Y3Pt2NiGa3 (P-62m)

This crystal was derived from Sc3Pt2NiGa3 (P-62m) by replacing Sc by Y.

Our DFT code relaxed the cell in r2SCAN, with our DFT code's soft PAW datasets, plane waves to 500 eV, Gaussian smearing of 0.1 eV. That geometry also served for the hybrid HSE06 (our DFT code) and the hybrid HSEsol+SOC (our DFT code). A copy was also relaxed with PBEsol (our DFT code).

Computing times, on virtual CPUs of a shared AMD EPYC server
Method | k-points | One run
r2SCAN (our DFT code) | 6×6×10 | 77 s on 1 CPU
r2SCAN (GPAW) | 6×6×10 | not given
PBEsol (our DFT code) | 6×6×10 | 54 s on 1 CPU
r2SCAN-L (VASP) | 6×6×10 | not given
r2SCAN (our DFT code, second run) | 6×6×10 | 52 s on 1 CPU
HSE06 (our DFT code) | 6×6×10 | 56 s on 12 CPUs
HSEsol+SOC (our DFT code) | 6×6×10 | 6.4 min on 16 CPUs
PBEsol+DMFT (w2dynamics) | 10×6×6 | not given
One run is the wall time to compute the 9-atom cell from scratch, at fixed geometry with those k-points, plus any analysis of its bands, orbitals and charges, which differs between methods. DMFT's k-points and times are for primitive cells, which can have fewer atoms, and one run covers its bands and all the iterations of its loop.

The properties listed below are for a state with no moment on Ni. HSE06 tends to make a metal's bands too wide and its moments too large, so a GGA is often nearer to measurement. HSEsol+SOC tends to make a metal's bands too wide and its moments too large, so a GGA is often nearer to measurement. HSEsol is HSE06's screened hybrid on PBEsol in place of PBE. The density of states is a broadened average over interpolated bands, and can be 20% or more from the value at the Fermi level itself.

The crystal is hexagonal (P-62m). Its primitive cell in POSCAR format:
Y3Pt2NiGa3
1.0
7.224 0 0
-3.612 6.2562 0
0 0 3.7769
Y Ni Ga Pt
3 1 3 2
Direct
0.4069 0 0
0.5931 0.5931 0
0 0.4069 0
0 0 0
0.7637 0 0.5
0.2363 0.2363 0.5
0 0.7637 0.5
0.3333 0.6667 0.5
0.6667 0.3333 0.5

Property | Method and value
Formation energy (eV/atom) | r2SCAN gives −1.017, PBEsol gives −0.963
Volume per atom (Å³) | r2SCAN gives 18.97, PBEsol gives 18.50
Bulk modulus (GPa) | PBEsol gives 115
Density of states at E_F (states/eV per atom) | r2SCAN gives 0.69, HSE06 gives 0.56, PBEsol gives 0.72, HSEsol+SOC gives 0.51
Shear modulus (GPa) | PBEsol gives 43
Debye temperature from elasticity (K) | PBEsol gives 273
Highest phonon at Γ (cm⁻¹) | PBEsol gives 209

It has no band gap in r2SCAN. It has none in HSE06 or HSEsol+SOC either. Dynamical mean-field theory (PBEsol+DMFT in w2dynamics; U = 8.5 eV and J = 0.93 eV on Ni d) describes the paramagnet at 600 K. Such results depend on U and J. The paramagnet is a Fermi liquid. It has a mass enhancement of 1.0 and no large unscreened d moment.

At 0 K, PBEsol finds an imaginary vibration in a supercell of 144 atoms, which may only come from too few k-points.